Relaxed structures: TaSi2

A uniaxial stress strained TaSi2 along [001]. Positive strain is tensile. The atoms and the rest of the lattice relaxed, so that the only stress is the imposed one.

TaSi2 (C2/m), -1% uniaxial strain along [001], relaxed in r2SCAN (VASP):
{"group": "C2/m", "cell": {"a": 9.388, "b": 2.808, "c": 8.132, "beta": 115.0}, "sites": [["Si", "4i", 0.1266, 0.5, 0.9001], ["Si", "4i", 0.144, 0, 0.5351], ["Ta", "4i", 0.1398, 0, 0.195]]}

TaSi2 (C2/m), -1% uniaxial strain along [001], relaxed in PBEsol (VASP):
{"group": "C2/m", "cell": {"a": 9.458, "b": 2.782, "c": 8.006, "beta": 115.8}, "sites": [["Si", "4i", 0.1245, 0.5, 0.8902], ["Si", "4i", 0.1415, 0, 0.5346], ["Ta", "4i", 0.139, 0, 0.193]]}

TaSi2 (C2/m), -2% uniaxial strain along [001], relaxed in r2SCAN (VASP):
{"group": "C2/m", "cell": {"a": 9.397, "b": 2.811, "c": 8.046, "beta": 114.84}, "sites": [["Si", "4i", 0.127, 0.5, 0.8987], ["Si", "4i", 0.144, 0, 0.5364], ["Ta", "4i", 0.1388, 0, 0.1947]]}

TaSi2 (C2/m), -2% uniaxial strain along [001], relaxed in PBEsol (VASP):
{"group": "C2/m", "cell": {"a": 9.458, "b": 2.785, "c": 7.922, "beta": 115.52}, "sites": [["Si", "4i", 0.1248, 0.5, 0.8893], ["Si", "4i", 0.1415, 0, 0.5362], ["Ta", "4i", 0.1381, 0, 0.193]]}

TaSi2 (C2/m), -3% uniaxial strain along [001], relaxed in r2SCAN (VASP):
{"group": "C2/m", "cell": {"a": 9.402, "b": 2.815, "c": 7.958, "beta": 114.6}, "sites": [["Si", "4i", 0.1274, 0.5, 0.8975], ["Si", "4i", 0.1441, 0, 0.5381], ["Ta", "4i", 0.1376, 0, 0.1946]]}

TaSi2 (C2/m), -3% uniaxial strain along [001], relaxed in PBEsol (VASP):
{"group": "C2/m", "cell": {"a": 9.456, "b": 2.791, "c": 7.836, "beta": 115.19}, "sites": [["Si", "4i", 0.1251, 0.5, 0.8887], ["Si", "4i", 0.1416, 0, 0.5382], ["Ta", "4i", 0.1371, 0, 0.1929]]}

TaSi2 (C2/m), -3% uniaxial strain along [001], other dimensions held, relaxed in r2SCAN (VASP):
{"group": "C2/m", "cell": {"a": 9.323, "b": 2.807, "c": 7.969, "beta": 114.44}, "sites": [["Si", "4i", 0.1274, 0.5, 0.8983], ["Si", "4i", 0.1439, 0, 0.538], ["Ta", "4i", 0.1378, 0, 0.1951]]}

TaSi2 (C2/m), -3% uniaxial strain along [001], other dimensions held, relaxed in PBEsol (VASP):
{"group": "C2/m", "cell": {"a": 9.402, "b": 2.78, "c": 7.846, "beta": 115.37}, "sites": [["Si", "4i", 0.125, 0.5, 0.8883], ["Si", "4i", 0.1413, 0, 0.5372], ["Ta", "4i", 0.1373, 0, 0.1929]]}
